Relaxed structures: AuAl

In AuAl, a fraction x of the Au atoms was replaced by Pd. Every composition used one cell of 16 atoms with 8 of these sites, and the atoms and the lattice relaxed.

AuAl (Pnma), relaxed in PBEsol (VASP) (doubtful: the k-mesh, or the interpolation on it, may be too coarse):
{"group": "Pnma", "cell": {"a": 6.355, "b": 3.366, "c": 6.334}, "sites": [["Al", "4c", 0.179, 0.25, 0.0648], ["Au", "4c", 0.0103, 0.25, 0.6878]]}

AuAl (Pnma), relaxed in BEEF-vdW (VASP) (doubtful: it relaxed to a cell whose proportions differ from the given one's by over 8%):
{"group": "Pnma", "cell": {"a": 6.455, "b": 3.392, "c": 6.532}, "sites": [["Al", "4c", 0.1786, 0.25, 0.9388], ["Au", "4c", 0.01, 0.25, 0.3092]]}

PdAu3Al4 (Cc), relaxed in PBEsol (VASP):
{"group": "Cc", "cell": {"a": 7.047, "b": 11.93, "c": 7.211, "beta": 119.23}, "sites": [["Al", "4a", 0.2858, 0.2895, 0.5823], ["Al", "4a", 0.2897, 0.2143, 0.0679], ["Al", "4a", 0.4567, 0.468, 0.4202], ["Al", "4a", 0.469, 0.037, 0.9323], ["Au", "4a", 0.0914, 0.1315, 0.6849], ["Au", "4a", 0.0937, 0.3702, 0.187], ["Au", "4a", 0.1635, 0.1223, 0.3116], ["Pd", "4a", 0.1502, 0.38, 0.8138]]}

PdAu3Al4 (Cc), relaxed in BEEF-vdW (VASP):
{"group": "Cc", "cell": {"a": 6.963, "b": 12.265, "c": 7.391, "beta": 118.09}, "sites": [["Al", "4a", 0.2821, 0.2892, 0.5753], ["Al", "4a", 0.2865, 0.2143, 0.0606], ["Al", "4a", 0.4596, 0.4689, 0.428], ["Al", "4a", 0.4735, 0.0368, 0.9395], ["Au", "4a", 0.0921, 0.1313, 0.6881], ["Au", "4a", 0.0954, 0.3708, 0.1893], ["Au", "4a", 0.1628, 0.1226, 0.3083], ["Pd", "4a", 0.1479, 0.3793, 0.811]]}

PdAuAl2 (Pmn21), relaxed in r2SCAN (VASP):
{"group": "Pmn2_1", "cell": {"a": 3.361, "b": 5.969, "c": 6.464}, "sites": [["Al", "2a", 0, 0.4251, 0.4335], ["Al", "2a", 0, 0.936, 0.0644], ["Au", "2a", 0, 0.2608, 0.8111], ["Pd", "2a", 0, 0.7554, 0.691]]}

PdAuAl2 (Pmn21), relaxed in PBEsol (VASP):
{"group": "Pmn2_1", "cell": {"a": 3.343, "b": 5.98, "c": 6.413}, "sites": [["Al", "2a", 0, 0.4249, 0.4329], ["Al", "2a", 0, 0.9364, 0.0649], ["Au", "2a", 0, 0.2621, 0.8126], ["Pd", "2a", 0, 0.7561, 0.6895]]}

PdAuAl2 (Pmn21), relaxed in BEEF-vdW (VASP):
{"group": "Pmn2_1", "cell": {"a": 3.346, "b": 6.09, "c": 6.607}, "sites": [["Al", "2a", 0, 0.4236, 0.4369], ["Al", "2a", 0, 0.9365, 0.0604], ["Au", "2a", 0, 0.2621, 0.8113], ["Pd", "2a", 0, 0.7559, 0.6913]]}

Pd7AuAl8 (Cm), relaxed in PBEsol (VASP):
{"group": "Cm", "cell": {"a": 12.073, "b": 6.205, "c": 8.898, "beta": 132.62}, "sites": [["Al", "2a", 0.0003, 0.5, 0.4347], ["Al", "2a", 0.0041, 0, 0.4457], ["Al", "2a", 0.0587, 0, 0.0535], ["Al", "2a", 0.0615, 0.5, 0.0632], ["Al", "4b", 0.1945, 0.2446, 0.9487], ["Al", "4b", 0.2427, 0.2555, 0.5533], ["Au", "2a", 0.4671, 0, 0.6918], ["Pd", "2a", 0.2746, 0.5, 0.808], ["Pd", "2a", 0.2759, 0, 0.8079], ["Pd", "2a", 0.4667, 0.5, 0.6918], ["Pd", "4b", 0.283, 0.2505, 0.3084], ["Pd", "4b", 0.4754, 0.2546, 0.1913]]}

Pd7AuAl8 (Cm), relaxed in BEEF-vdW (VASP):
{"group": "Cm", "cell": {"a": 12.21, "b": 6.271, "c": 9.069, "beta": 132.17}, "sites": [["Al", "2a", 0.1891, 0.5, 0.9393], ["Al", "2a", 0.1916, 0, 0.9481], ["Al", "2a", 0.2438, 0, 0.5521], ["Al", "2a", 0.2483, 0.5, 0.5632], ["Al", "4b", 0.0095, 0.2566, 0.4494], ["Al", "4b", 0.0546, 0.244, 0.0485], ["Au", "2a", 0.2825, 0.5, 0.3069], ["Pd", "2a", 0.2828, 0, 0.307], ["Pd", "2a", 0.475, 0.5, 0.1938], ["Pd", "2a", 0.4758, 0, 0.1926], ["Pd", "4b", 0.2741, 0.2461, 0.808], ["Pd", "4b", 0.4673, 0.249, 0.6926]]}

PdAl (Pnma), relaxed in r2SCAN (VASP):
{"group": "Pnma", "cell": {"a": 6.033, "b": 3.047, "c": 6.644}, "sites": [["Al", "4c", 0.187, 0.25, 0.9476], ["Pd", "4c", 0.0081, 0.25, 0.3072]]}

PdAl (Pnma), relaxed in PBEsol (VASP):
{"group": "Pnma", "cell": {"a": 6.054, "b": 3.026, "c": 6.587}, "sites": [["Al", "4c", 0.188, 0.25, 0.9477], ["Pd", "4c", 0.0079, 0.25, 0.3076]]}

PdAl (Pnma), relaxed in BEEF-vdW (VASP):
{"group": "Pnma", "cell": {"a": 6.106, "b": 3.07, "c": 6.756}, "sites": [["Al", "4c", 0.1868, 0.25, 0.9494], ["Pd", "4c", 0.0082, 0.25, 0.3065]]}
